Relaxed structures: YRh2GaSi

One point defect at a time was put into YRh2GaSi: Si vacancy; Y vacancy; Ga interstitial. The perfect cell has 30 atoms. Its lattice was held, and the atoms relaxed.

A neutral Si vacancy in YRh2GaSi (P4/nmm), 30-atom cell, relaxed in r2SCAN:
{"group": "Cmm2", "cell": {"a": 5.778, "b": 17.333, "c": 10.14}, "sites": [["Ga", "4c", 0.25, 0.25, 0.4902], ["Ga", "8f", 0.2365, 0.0767, 0.5135], ["Rh", "2a", 0, 0, 0.7525], ["Rh", "2b", 0, 0.5, 0.3545], ["Rh", "4c", 0.25, 0.25, 0.994], ["Rh", "4e", 0, 0.159, 0.3531], ["Rh", "4e", 0, 0.3329, 0.639], ["Rh", "8f", 0.2427, 0.0816, 0.9879], ["Si", "2b", 0, 0.5, 0.1113], ["Si", "4e", 0, 0.1652, 0.1167], ["Si", "4e", 0, 0.3349, 0.8732], ["Y", "2a", 0, 0, 0.2328], ["Y", "2b", 0, 0.5, 0.759], ["Y", "4e", 0, 0.1652, 0.7508], ["Y", "4e", 0, 0.3372, 0.2373]]}

A neutral Si vacancy in YRh2GaSi (P4/nmm), 30-atom cell, relaxed in PBEsol:
{"group": "Cmm2", "cell": {"a": 5.731, "b": 17.192, "c": 10.137}, "sites": [["Ga", "4c", 0.25, 0.25, 0.4859], ["Ga", "8f", 0.2384, 0.0769, 0.5157], ["Rh", "2a", 0, 0, 0.7602], ["Rh", "2b", 0, 0.5, 0.3548], ["Rh", "4c", 0.25, 0.25, 0.9939], ["Rh", "4e", 0, 0.1568, 0.3527], ["Rh", "4e", 0, 0.3304, 0.6392], ["Rh", "8f", 0.2415, 0.0811, 0.9867], ["Si", "2b", 0, 0.5, 0.1124], ["Si", "4e", 0, 0.1651, 0.1172], ["Si", "4e", 0, 0.3351, 0.8726], ["Y", "2a", 0, 0, 0.2319], ["Y", "2b", 0, 0.5, 0.7592], ["Y", "4e", 0, 0.1648, 0.7512], ["Y", "4e", 0, 0.3364, 0.2355]]}

A neutral Y vacancy in YRh2GaSi (P4/nmm), 30-atom cell, relaxed in r2SCAN:
{"group": "Cmm2", "cell": {"a": 5.778, "b": 17.333, "c": 10.14}, "sites": [["Ga", "4c", 0.25, 0.25, 0.4865], ["Ga", "8f", 0.2434, 0.4187, 0.5027], ["Rh", "2a", 0, 0, 0.6502], ["Rh", "2b", 0, 0.5, 0.355], ["Rh", "4c", 0.25, 0.25, 0.998], ["Rh", "4e", 0, 0.158, 0.3518], ["Rh", "4e", 0, 0.3278, 0.6453], ["Rh", "8f", 0.2499, 0.0834, 0.0037], ["Si", "2a", 0, 0, 0.8811], ["Si", "2b", 0, 0.5, 0.1245], ["Si", "4e", 0, 0.1673, 0.1229], ["Si", "4e", 0, 0.3349, 0.878], ["Y", "2b", 0, 0.5, 0.7582], ["Y", "4e", 0, 0.163, 0.7503], ["Y", "4e", 0, 0.3296, 0.2463]]}

A neutral Y vacancy in YRh2GaSi (P4/nmm), 30-atom cell, relaxed in PBEsol:
{"group": "Cmm2", "cell": {"a": 5.731, "b": 17.192, "c": 10.137}, "sites": [["Ga", "4c", 0.25, 0.25, 0.4853], ["Ga", "8f", 0.2437, 0.4185, 0.5035], ["Rh", "2a", 0, 0, 0.6511], ["Rh", "2b", 0, 0.5, 0.3553], ["Rh", "4c", 0.25, 0.25, 0.9982], ["Rh", "4e", 0, 0.1573, 0.3516], ["Rh", "4e", 0, 0.3272, 0.645], ["Rh", "8f", 0.2497, 0.4166, 0.0031], ["Si", "2a", 0, 0, 0.8808], ["Si", "2b", 0, 0.5, 0.1258], ["Si", "4e", 0, 0.1671, 0.1235], ["Si", "4e", 0, 0.3347, 0.8768], ["Y", "2b", 0, 0.5, 0.7587], ["Y", "4e", 0, 0.1633, 0.7516], ["Y", "4e", 0, 0.3294, 0.2455]]}

A neutral Ga interstitial in YRh2GaSi (P4/nmm), 30-atom cell, relaxed in r2SCAN:
31
Lattice="4.0855 4.0855 0 -8.171 4.0855 0 0 0 10.1399" pbc="T T T"
Rh -2.019 2.082 0.023
Rh 0.038 4.11 0.023
Si -4.072 2.061 1.239
Si 0.017 2.058 1.239
Si -4.079 6.136 1.288
Y -6.078 4.137 1.843
Y 2.11 4.078 2.456
Y -2.052 4.154 2.456
Rh 0.31 1.75 3.534
Rh -4.379 2.353 3.534
Rh -4.775 5.44 3.648
Ga -3.107 7.107 4.021
Ga -2.066 2.062 4.664
Ga 0.018 4.063 4.664
Ga 1.966 2.344 5.347
Ga -3.785 4.01 5.347
Ga -0.295 0.337 5.522
Ga -1.707 5.834 5.522
Rh -6.098 4.117 6.327
Rh -1.683 3.703 6.582
Rh 1.659 4.446 6.582
Y -4.052 6.163 7.612
Y 0.132 2.052 7.85
Y -4.078 2.176 7.85
Si -6.117 4.098 8.711
Si -1.969 4.106 8.849
Si 2.062 4.16 8.849
Rh 2.087 2.089 10.032
Rh -4.041 4.131 10.032
Rh -2.053 6.125 10.054
Rh -4.09 8.162 10.054

A neutral Ga interstitial in YRh2GaSi (P4/nmm), 30-atom cell, relaxed in PBEsol:
31
Lattice="4.0522 4.0522 0 -8.1044 4.0522 0 0 0 10.1372" pbc="T T T"
Rh -2.001 2.066 0.028
Rh 0.039 4.079 0.028
Si -4.038 2.048 1.25
Si 0.021 2.042 1.25
Si -4.046 6.086 1.311
Y -6.03 4.101 1.825
Y 2.096 4.036 2.442
Y -2.044 4.124 2.442
Rh 0.328 1.706 3.535
Rh -4.374 2.355 3.535
Rh -4.751 5.381 3.658
Ga -3.071 7.061 4.01
Ga -2.053 2.04 4.616
Ga 0.013 4.026 4.616
Ga 1.95 2.334 5.365
Ga -3.745 3.978 5.365
Ga -0.296 0.34 5.549
Ga -1.687 5.783 5.549
Rh -6.046 4.086 6.332
Rh -1.636 3.629 6.56
Rh 1.602 4.443 6.56
Y -4.019 6.113 7.621
Y 0.133 2.038 7.873
Y -4.041 2.16 7.873
Si -6.066 4.066 8.711
Si -1.944 4.068 8.824
Si 2.041 4.136 8.824
Rh 2.075 2.078 10.028
Rh -4.001 4.102 10.028
Rh -2.038 6.073 10.049
Rh -4.059 8.094 10.049
